Hf3RhFe2Al3 (P-62m)

This crystal was derived from Hf3RhCo2Al3 (P-62m) by replacing Co by Fe.

How was it computed?
The DFT code relaxed the cell in r2SCAN, with the DFT code's soft PAW datasets, plane waves to 500 eV, Gaussian smearing of 0.1 eV. A copy was also relaxed with the hybrid HSE06, PBEsol and the machine-learned potential MACE-MPA-0.

Computing times, on virtual CPUs of a shared AMD EPYC server
Method | k-points | One run
r2SCAN | 6×6×10 | 81 s on 1 CPU
PBEsol | 6×6×10 | 72 s on 1 CPU
r2SCAN+rVV10 | 6×6×10 | 57 s on 1 CPU
HSE06 | 6×6×10 | 4 min on 8 CPUs
MACE-MPA-0 | n/a | under 1 s on 1 CPU
One run is the wall time to compute the 9-atom cell from scratch, at fixed geometry with those k-points, plus any analysis of its bands, orbitals and charges, which differs between methods.

The properties listed below are for a state with no moment on Fe. HSE06 tends to make a metal's bands too wide and its moments too large, so a GGA is often nearer to measurement. The density of states is a broadened average over interpolated bands, and can be 20% or more from the value at the Fermi level itself.

Where are the atoms?
data_Hf3RhFe2Al3
_symmetry_space_group_name_H-M 'P-62m'
_symmetry_Int_Tables_number 189
_cell_length_a 7.043
_cell_length_b 7.043
_cell_length_c 3.301
_cell_angle_alpha 90
_cell_angle_beta 90
_cell_angle_gamma 120
loop_
_atom_site_label
_atom_site_fract_x
_atom_site_fract_y
_atom_site_fract_z
Al1 0 0.2662 0.5
Fe1 0.3333 0.6667 0.5
Rh1 0 0 0
Hf1 0 0.5915 0

What does the calculation predict?
Property | r2SCAN | HSE06 | PBEsol | MACE-MPA-0
Formation energy (eV/atom) | −0.455 | −0.318 | −0.555 | −0.561
Volume per atom (Å³) | 15.75 | 15.76 | 15.53 | 16.00
Bulk modulus (GPa) | 162 | n/a | 163 | 130
Density of states at E_F (states/eV per atom) | 0.73 | 0.58 | 0.78 | n/a
Shear modulus (GPa) | 60 | n/a | 57 | 54
Debye temperature from elasticity (K) | 330 | n/a | 322 | 314
Highest phonon at Γ (cm⁻¹) | n/a | n/a | 355 | 289

It has no band gap in r2SCAN, and the states at the Fermi level are mainly Fe d and Hf d. It has none in HSE06 either.

What is known of its stability?
At 0 K, PBEsol finds no imaginary vibration at the zone centre.